Relaxed structures: SnSSe

Biaxial strain was applied to SnSSe in the (0001) plane. Positive strain is tensile. The atoms and the rest of the lattice relaxed, so that the only stress is the imposed one.

SnSSe (P3m1), -1.5% biaxial strain in the (0001) plane, relaxed in PBE+D3(BJ) (VASP):
{"group": "P3m1", "cell": {"a": 3.698, "c": 5.991}, "sites": [["S", "1a", 0, 0, 0.2555], ["Se", "1b", "1/3", "2/3", 0.7362], ["Sn", "1c", "2/3", "1/3", 0.0083]]}

SnSSe (P3m1), -0.75% biaxial strain in the (0001) plane, relaxed in PBE+D3(BJ) (VASP):
{"group": "P3m1", "cell": {"a": 3.726, "c": 5.951}, "sites": [["S", "1a", 0, 0, 0.2556], ["Se", "1b", "1/3", "2/3", 0.7361], ["Sn", "1c", "2/3", "1/3", 0.0083]]}

SnSSe (P3m1), +0.75% biaxial strain in the (0001) plane, relaxed in PBE+D3(BJ) (VASP):
{"group": "P3m1", "cell": {"a": 3.782, "c": 5.863}, "sites": [["S", "1a", 0, 0, 0.2562], ["Se", "1b", "1/3", "2/3", 0.7354], ["Sn", "1c", "2/3", "1/3", 0.0083]]}

SnSSe (P3m1), +1.5% biaxial strain in the (0001) plane, relaxed in PBE+D3(BJ) (VASP):
{"group": "P3m1", "cell": {"a": 3.81, "c": 5.814}, "sites": [["S", "1a", 0, 0, 0.2568], ["Se", "1b", "1/3", "2/3", 0.7349], ["Sn", "1c", "2/3", "1/3", 0.0083]]}

SnSSe (P3m1), +1.5% biaxial strain in the (0001) plane, other dimensions held, relaxed in PBE+D3(BJ) (VASP):
{"group": "P3m1", "cell": {"a": 3.81, "c": 5.909}, "sites": [["S", "1a", 0, 0, 0.2531], ["Se", "1b", "1/3", "2/3", 0.7386], ["Sn", "1c", "2/3", "1/3", 0.0083]]}
